Relaxed structures: InTe

Biaxial strain was applied to a sheet of InTe in its plane. Positive strain is tensile. Only the atoms relaxed in the strained cells.

A sheet of InTe, +0.5% biaxial strain in its plane, relaxed in PBE (Quantum ESPRESSO):
4
Lattice="4.3967 0 0 -2.1984 3.8077 0 0 0 18.6793" pbc="T T F"
Te 0 2.538 6.55
In 2.198 1.269 7.929
In 2.198 1.269 10.75
Te 0 2.538 12.129

A sheet of InTe, +1% biaxial strain in its plane, relaxed in PBE (Quantum ESPRESSO):
4
Lattice="4.4186 0 0 -2.2093 3.8266 0 0 0 18.6793" pbc="T T F"
Te 0 2.551 6.561
In 2.209 1.276 7.928
In 2.209 1.276 10.751
Te 0 2.551 12.118

A sheet of InTe, +2% biaxial strain in its plane, relaxed in PBE (Quantum ESPRESSO):
4
Lattice="4.4623 0 0 -2.2312 3.8645 0 0 0 18.6793" pbc="T T F"
Te 0 2.576 6.583
In 2.231 1.288 7.926
In 2.231 1.288 10.753
Te 0 2.576 12.097
